As4Sb2STe8 (C2/m)

This crystal was derived from Bi4Sb2STe8 (C2/m; itself made from Bi2Te3 by substitution) by replacing Bi by As.

We optimised the atoms and lattice with plane-wave r2SCAN+rVV10 in our DFT code, keeping the symmetry. For comparison we relaxed it with rVV10 (our DFT code).

Computing times, on virtual CPUs of a shared Intel Xeon (Granite Rapids) server
Method | k-points | One run
r2SCAN+rVV10 (our DFT code) | 7×7×7 | 2.6 min on 16 CPUs
r2SCAN+rVV10 (VASP) | 7×7×7 | not given
rVV10 (our DFT code) | 7×7×7 | 3.3 min on 8 CPUs
r2SCAN (our DFT code) | 7×7×7 | 2.4 min on 8 CPUs
One run is the wall time to compute the 15-atom cell from scratch, at fixed geometry with those k-points, plus any analysis of its bands, orbitals and charges, which differs between methods.

A machine-learned potential finds that this structure, once disturbed, distorts and gains at least 6 meV per atom. Spin-orbit coupling is left out of the properties listed below, though the crystal holds Te. The formation energy's elemental references include the S8 molecule.

The crystal is monoclinic (C2/m). Its primitive cell in extended XYZ format, in Å:
15
Lattice="0 -4.0731 0 10.0364 -2.0366 -0.0148 1.2352 -2.0366 10.6164" pbc="T T T"
S 0 -2.037 0
Sb 8.736 -4.073 4.915
Sb 2.535 -4.073 5.686
Te 4.086 -2.037 4.101
Te 10.811 -4.073 7.179
Te 7.186 -6.11 6.501
Te 3.52 -4.073 0.726
Te 0.46 -4.073 3.422
Te 7.02 -4.073 2.434
Te 4.252 -4.073 8.168
Te 7.751 -4.073 9.875
As 8.537 -2.037 1.174
As 2.176 -2.037 2.087
As 9.096 -6.11 8.515
As 2.734 -6.11 9.428

Sb has 6 Te at 3.01 to 3.09 Å.

Property | Method and value
Band gap (eV) | r2SCAN+rVV10 gives 0.29, rVV10 gives 0.10
Formation energy (eV/atom) | r2SCAN+rVV10 gives −0.029, rVV10 gives −0.039
Volume per atom (Å³) | r2SCAN+rVV10 gives 28.94, rVV10 gives 30.23